Relaxed structures: HfTiO4

Biaxial strain was applied to HfTiO4 in the (001) plane. Positive strain is tensile. Indices refer to the conventional cell of the ordered crystal (Pc). The atoms and the rest of the lattice relaxed, so that the only stress is the imposed one.

HfTiO4 (Pc), -1% biaxial strain in the (001) plane, relaxed in PBE (VASP):
{"group": "Pc", "cell": {"a": 4.927, "b": 4.935, "c": 5.414, "beta": 96.0}, "sites": [["Hf", "2a", 0.7581, 0.2826, 0.0373], ["O", "2a", 0.1228, 0.0462, 0.1116], ["O", "2a", 0.4921, 0.4511, 0.7005], ["O", "2a", 0.6137, 0.0558, 0.343], ["O", "2a", 0.9952, 0.457, 0.3584], ["Ti", "2a", 0.292, 0.223, 0.4493]]}

HfTiO4 (Pc), -0.5% biaxial strain in the (001) plane, relaxed in PBE (VASP):
{"group": "Pc", "cell": {"a": 4.952, "b": 4.96, "c": 5.39, "beta": 96.29}, "sites": [["Hf", "2a", 0.7582, 0.2831, 0.037], ["O", "2a", 0.1221, 0.0473, 0.1106], ["O", "2a", 0.4936, 0.4509, 0.7004], ["O", "2a", 0.6123, 0.0549, 0.3413], ["O", "2a", 0.9953, 0.4543, 0.3608], ["Ti", "2a", 0.2924, 0.2211, 0.45]]}

HfTiO4 (Pc), +0.5% biaxial strain in the (001) plane, relaxed in PBE (VASP):
{"group": "Pc", "cell": {"a": 5.001, "b": 5.009, "c": 5.345, "beta": 97.01}, "sites": [["Hf", "2a", 0.7583, 0.2842, 0.0367], ["O", "2a", 0.1207, 0.0503, 0.1086], ["O", "2a", 0.4971, 0.4501, 0.6996], ["O", "2a", 0.6091, 0.0528, 0.3369], ["O", "2a", 0.9956, 0.4485, 0.3664], ["Ti", "2a", 0.2933, 0.2166, 0.4518]]}

HfTiO4 (Pc), +1% biaxial strain in the (001) plane, relaxed in PBE (VASP):
{"group": "Pc", "cell": {"a": 5.026, "b": 5.034, "c": 5.324, "beta": 97.45}, "sites": [["Hf", "2a", 0.7584, 0.2849, 0.0366], ["O", "2a", 0.1197, 0.052, 0.1078], ["O", "2a", 0.4992, 0.4496, 0.6987], ["O", "2a", 0.607, 0.0514, 0.334], ["O", "2a", 0.9959, 0.4453, 0.3697], ["Ti", "2a", 0.2938, 0.2138, 0.4532]]}

HfTiO4 (Pc), +1% biaxial strain in the (001) plane, other dimensions held, relaxed in PBE (VASP):
{"group": "Pc", "cell": {"a": 5.026, "b": 5.034, "c": 5.368, "beta": 96.68}, "sites": [["Hf", "2a", 0.7588, 0.2841, 0.0372], ["O", "2a", 0.1211, 0.0502, 0.1086], ["O", "2a", 0.4983, 0.4495, 0.6974], ["O", "2a", 0.6083, 0.0525, 0.3379], ["O", "2a", 0.9946, 0.447, 0.3668], ["Ti", "2a", 0.2929, 0.2164, 0.452]]}
